Crystal record: Ba2CoCrO5 (Ima2)

The starting structure is that of Sr2MnGaO5 (Ima2), with Ga replaced by Cr, Sr replaced by Ba, and Mn replaced by Co.

VASP relaxed the atoms and the lattice in PBE+U, with PBE PAW potentials (O, Cr_pv, Co, Ba_sv_GW), a 520 eV cutoff, Gaussian smearing of 0.05 eV, U = 3.7 eV on Cr d, U = 3.32 eV on Co d and 4×4×4 k-points along the computed cell's own vectors. r2SCAN was run once at that geometry, with no U, from the same starting spins. Its potential for Cr has the 3p shell in the core. The spins are collinear and spin–orbit coupling is left out, so no moment has an orbital part. An atom's moment is the part within a sphere round it, so the atoms' moments needn't add up to the cell's. In a test, such moments on V to Ni lay typically 0.2 to 0.4 μB from measured ordered moments. In a test, a search of spin orders like the one below ended with antiparallel spins for three in four known antiferromagnets, and with parallel ones for seven in eight ferromagnets.

Computing times, on virtual CPUs of a shared Intel Xeon server
Method | k-points | Work | Runs | Total CPU time
PBE+U (VASP) | 4×4×4 | 1 cell of 18 atoms, relaxed | 22 | 34 h
r2SCAN (VASP) | 4×4×4 | 1 cell of 18 atoms, fixed geometry | 1 | 3 h
A total includes any relaxation, mostly from another method's geometry, and further runs for band edges, spin states, other properties or references, whose cells and meshes can differ.

The PBE+U formation energy is against the pure elements, each relaxed by the same method but with no U on Cr or Co. It includes the fitted corrections of Wang et al. (2021) that the Materials Project uses: −0.687 eV for each O, −1.999 eV for each Cr and −1.638 eV for each Co. In a test on known compounds, such values lay typically 0.05 eV per atom from measured enthalpies, and over 0.18 in one case of ten. It doesn't show whether the crystal is stable against other compounds.

The crystal is orthorhombic (Ima2). Its 18-atom cell in JSON:
{"lattice_angstrom": [[0.0, 0.0, 5.5919], [0.0, 5.8832, 0.0], [-8.84, 2.9416, 2.7959]], "species": ["O", "O", "O", "O", "O", "O", "O", "O", "O", "O", "Cr", "Cr", "Co", "Co", "Ba", "Ba", "Ba", "Ba"], "fractional": [[0.1815, 0.2191, 0.6742], [0.8557, 0.7809, 0.3258], [0.3557, 0.3933, 0.3258], [0.6815, 0.6067, 0.6742], [0.2503, 0.2485, 0.0043], [0.2546, 0.7515, 0.9957], [0.7546, 0.7528, 0.9957], [0.7503, 0.2472, 0.0043], [0.3889, 0.9063, 0.5], [0.8889, 0.0937, 0.5], [0.2124, 0.1752, 0.5], [0.7124, 0.8248, 0.5], [0.0033, 0.0, 0.0], [0.5033, 0.5, 0.0], [0.6079, 0.1153, 0.7906], [0.3984, 0.8847, 0.2094], [0.8984, 0.4058, 0.2094], [0.1079, 0.5942, 0.7906]]}

Spin moments in μB, in the same order of atoms:
PBE+U: −0.02 0.03 −0.03 0.02 0.00 0.00 0.00 0.00 0.00 0.00 1.94 −1.94 2.59 −2.59 0.00 0.00 0.00 0.00
r2SCAN: 0.00 0.00 0.00 0.00 0.00 0.00 0.00 0.00 0.00 0.00 −1.78 1.78 −2.52 2.52 0.00 0.00 0.00 0.00

Net spin moment of the 18-atom cell: PBE+U gives 0.00 μB, r2SCAN gives 0.01 μB
Formation energy: PBE+U gives −2.363 eV/atom
Volume: PBE+U gives 16.16 Å³ per atom

In PBE+U the state given has antiparallel spins that cancel, and a gap at the computed k-points. Its spins started with sizes of 4 μB on Cr and 4 μB on Co. The crystal was first relaxed from a start with parallel spins, and two other patterns of signs were then tried at that geometry. The lower lay 30 meV per atom of Co or Cr below the first state, so it was relaxed in its turn and is the one given. The first had parallel spins, with a net moment of 10.00 μB for this cell. An order that wasn't tried may lie lower. The relaxation kept the symmetry of the atoms and their starting spins. Any distortions of under 0.02 Å were then averaged out.